Th8Cd3Cu (P422)

This crystal was built from Th2Zn (I4/mcm) by replacing Zn by Cu, then replacing 75% of the Cu by Cd in an ordered pattern.

Method
We optimised the atoms and lattice with plane-wave r2SCAN in our DFT code, keeping the symmetry. For comparison we relaxed it with PBEsol (our DFT code) and the machine-learned potential SevenNet-0.

Computing times, on virtual CPUs of a shared Intel Xeon (Granite Rapids) server
Method | k-points | One run
r2SCAN (our DFT code) | 5×4×4 | 3.3 min on 2 CPUs
r2SCAN (VASP) | 5×4×4 | not given
PBEsol (our DFT code) | 5×4×4 | 3.2 min on 1 CPU
r2SCAN+SOC (our DFT code) | 5×4×4 | 22 min on 2 CPUs
SevenNet-0 | n/a | under 1 s on 1 CPU
One run is the wall time to compute the 12-atom cell from scratch, at fixed geometry with those k-points, plus any analysis of its bands, orbitals and charges, which differs between methods.

The density of states is a broadened average over interpolated bands, and can be 20% or more from the value at the Fermi level itself. The k-mesh alone can make changes of about 3% in the density of states, so its trend here is hardly resolved.

Structure
The crystal is tetragonal (P422). Its primitive cell in POSCAR format:
Th8Cd3Cu
1.0
0 0 5.6032
-7.8382 0 0
0 -7.8382 0
Cd Cu Th
3 1 8
Direct
0.75 0 0
0.25 0.5 0.5
0.25 0 0
0.75 0.5 0.5
0.9949 0.3497 0.8404
0.5051 0.8404 0.3497
0.5051 0.6503 0.8404
0.9949 0.1596 0.3497
0.5051 0.1596 0.6503
0.9949 0.6503 0.1596
0.9949 0.8404 0.6503
0.5051 0.3497 0.1596

Properties
Property | r2SCAN | PBEsol | SevenNet-0
Formation energy (eV/atom) | −0.070 | −0.040 | −0.057
Volume per atom (Å³) | 28.69 | 27.34 | 29.12
Bulk modulus (GPa) | n/a | 75 | 72
Density of states within 0.4 eV of E_F (states/eV per atom) | 1.11 | 1.19 | n/a
Shear modulus (GPa) | n/a | 29 | 12
Debye temperature from elasticity (K) | n/a | 175 | 115

It has no band gap in r2SCAN, and the states at the Fermi level are mainly Th d and Th f.

Stability
At 0 K, PBEsol finds no imaginary vibration at the zone centre. Its r2SCAN energy of mixing from Th2Cu and Th2Cd in the I4/mcm structure is +20 meV/atom.